Monoclinic Rb2SiGeH6 from first principles

This crystal was modelled from RbSiH3 (P21/m) by replacing 50% of the Si by Ge in an ordered pattern.

Method
The geometry is from HSE06 (our DFT code, 420 eV cutoff) under symmetry constraints. Single-point runs followed with G0W0@r2SCAN (VASP). Values from r2SCAN (our DFT code) follow a separate relaxation.

Computing times, on virtual CPUs of a shared AMD EPYC server
Method | k-points | One run
HSE06 (our DFT code) | 5×5×4 | 66 s on 2 CPUs
r2SCAN (our DFT code) | 5×5×4 | 49 s on 1 CPU
r2SCAN+SOC (our DFT code) | 5×5×4 | 73 s on 1 CPU
HISS (our DFT code) | 3×3×2 | 38 s on 1 CPU
G0W0@r2SCAN (VASP) | 3×3×2 | not given
evGW@r2SCAN (VASP) | 3×3×2 | not given
One run is the wall time to compute the 10-atom cell from scratch, at fixed geometry with those k-points, plus any analysis of its bands, orbitals and charges, which differs between methods. Semilocal runs correct the energies, forces and stresses of HISS (our DFT code) for a coarse k-mesh, and a single run's time leaves them out.

The G0W0@r2SCAN gap is rough, as its basis and k-mesh aren't fully converged.

Properties
Property | HSE06 | G0W0@r2SCAN | r2SCAN
Band gap (eV) | 3.04 | 4.24 | 2.48
Formation energy (eV/atom) | −0.149 | n/a | −0.191
Volume per atom (Å³) | 19.15 | n/a | 18.63
Harmonic-mean electron mass (m_e) | n/a | n/a | 0.659

In HSE06 the gap is indirect. evGW@r2SCAN tends to overestimate gaps. The self-consistent evGW@r2SCAN in the program VASP gives a band gap of 4.89 eV. Local-orbital LDA in the program SIESTA disagrees on the volume per atom, giving 16.11 Å³. LDA in our DFT code disagrees on the volume per atom, giving 16.20 Å³. The machine-learned potential SevenNet-0 has no result, as it relaxes the crystal to another structure. The cohesive energies that follow leave out zero-point motion and spin-orbit coupling. Auxiliary-field quantum Monte Carlo (AFQMC, in our DFT code with VASP) gives a cohesive energy of 2.63 ± 0.05 eV/atom at the HSE06 geometry, while PBEsol gives 2.61, r2SCAN gives 2.59, Hartree-Fock gives 1.84 and the RPA on Hartree-Fock's orbitals gives 2.43.

Stability
At 0 K, HSE06 finds no imaginary vibration at the zone centre.

Structure
The crystal is monoclinic (Pm). Its primitive cell in POSCAR format:
Rb2SiGeH6
1.0
4.9941 0 -0.0705
0 5.6198 0
-2.3242 0 6.8577
H Ge Si Rb
6 1 1 2
Direct
0.1231 0.25 0.8353
0.8562 0.75 0.156
0.3578 0.0437 0.6595
0.6485 0.9499 0.3398
0.6485 0.5501 0.3398
0.3578 0.4563 0.6595
0.4372 0.25 0.8234
0.5656 0.75 0.1848
0.113 0.25 0.2508
0.8922 0.75 0.7512